Relaxed structures: Ti6In2O

In Ti6In2O, every In atom was replaced by Al, Ga or Tl. Each began in the structure of Ti6In2O, and the atoms and the lattice relaxed within its symmetry.

Ti6In2O (Fm-3m), relaxed in SCAN (VASP):
{"group": "Fm-3m", "cell": {"a": 8.311}, "sites": [["In", "8c", 0.25, 0.25, 0.25], ["O", "4a", 0, 0, 0], ["Ti", "24e", 0, 0, 0.2599]]}

Ti6In2O (Fm-3m), relaxed in MS-B86bl (VASP):
{"group": "Fm-3m", "cell": {"a": 8.362}, "sites": [["In", "8c", 0.25, 0.25, 0.25], ["O", "4a", 0, 0, 0], ["Ti", "24e", 0, 0, 0.2599]]}

Ti6In2O (Fm-3m), relaxed in HSE06 (VASP):
{"group": "Fm-3m", "cell": {"a": 8.303}, "sites": [["In", "8c", 0.25, 0.25, 0.25], ["O", "4a", 0, 0, 0], ["Ti", "24e", 0, 0, 0.2618]]}

Ti6Al2O (Fm-3m), relaxed in PBEsol (VASP):
{"group": "Fm-3m", "cell": {"a": 8.084}, "sites": [["Al", "8c", 0.25, 0.25, 0.25], ["O", "4a", 0, 0, 0], ["Ti", "24e", 0, 0, 0.259]]}

Ti6Al2O (Fm-3m), relaxed in MS-B86bl (VASP):
{"group": "Fm-3m", "cell": {"a": 8.184}, "sites": [["Al", "8c", 0.25, 0.25, 0.25], ["O", "4a", 0, 0, 0], ["Ti", "24e", 0, 0, 0.2598]]}

Ti6Al2O (Fm-3m), relaxed in HSE06 (VASP):
{"group": "Fm-3m", "cell": {"a": 8.113}, "sites": [["Al", "8c", 0.25, 0.25, 0.25], ["O", "4a", 0, 0, 0], ["Ti", "24e", 0, 0, 0.2609]]}

Ti6Ga2O (Fm-3m), relaxed in MS-B86bl (VASP):
{"group": "Fm-3m", "cell": {"a": 8.143}, "sites": [["Ga", "8c", 0.25, 0.25, 0.25], ["O", "4a", 0, 0, 0], ["Ti", "24e", 0, 0, 0.2598]]}

Ti6Ga2O (Fm-3m), relaxed in HSE06 (VASP):
{"group": "Fm-3m", "cell": {"a": 8.075}, "sites": [["Ga", "8c", 0.25, 0.25, 0.25], ["O", "4a", 0, 0, 0], ["Ti", "24e", 0, 0, 0.2609]]}

Ti6Tl2O (Fm-3m), relaxed in PBEsol (VASP):
{"group": "Fm-3m", "cell": {"a": 8.286}, "sites": [["O", "4a", 0, 0, 0], ["Ti", "24e", 0, 0, 0.2588], ["Tl", "8c", 0.25, 0.25, 0.25]]}

Ti6Tl2O (Fm-3m), relaxed in SCAN (VASP):
{"group": "Fm-3m", "cell": {"a": 8.322}, "sites": [["O", "4a", 0, 0, 0], ["Ti", "24e", 0, 0, 0.2602], ["Tl", "8c", 0.25, 0.25, 0.25]]}

Ti6Tl2O (Fm-3m), relaxed in MS-B86bl (VASP):
{"group": "Fm-3m", "cell": {"a": 8.384}, "sites": [["O", "4a", 0, 0, 0], ["Ti", "24e", 0, 0, 0.26], ["Tl", "8c", 0.25, 0.25, 0.25]]}

Ti6Tl2O (Fm-3m), relaxed in HSE06 (VASP):
{"group": "Fm-3m", "cell": {"a": 8.33}, "sites": [["O", "4a", 0, 0, 0], ["Ti", "24e", 0, 0, 0.2619], ["Tl", "8c", 0.25, 0.25, 0.25]]}

Ti6Al2O (Fm-3m), held on the lattice of Ti6In2O, relaxed in r2SCAN (VASP):
{"group": "Fm-3m", "cell": {"a": 8.341}, "sites": [["Al", "8c", 0.25, 0.25, 0.25], ["O", "4a", 0, 0, 0], ["Ti", "24e", 0, 0, 0.2595]]}

Ti6Al2O (Fm-3m), held on the lattice of Ti6In2O, relaxed in PBEsol (VASP):
{"group": "Fm-3m", "cell": {"a": 8.257}, "sites": [["Al", "8c", 0.25, 0.25, 0.25], ["O", "4a", 0, 0, 0], ["Ti", "24e", 0, 0, 0.2587]]}

Ti6Al2O (Fm-3m), held on the lattice of Ti6In2O, relaxed in MS-B86bl (VASP):
{"group": "Fm-3m", "cell": {"a": 8.362}, "sites": [["Al", "8c", 0.25, 0.25, 0.25], ["O", "4a", 0, 0, 0], ["Ti", "24e", 0, 0, 0.2598]]}

Ti6Al2O (Fm-3m), held on the lattice of Ti6In2O, relaxed in HSE06 (VASP):
{"group": "Fm-3m", "cell": {"a": 8.304}, "sites": [["Al", "8c", 0.25, 0.25, 0.25], ["O", "4a", 0, 0, 0], ["Ti", "24e", 0, 0, 0.2613]]}
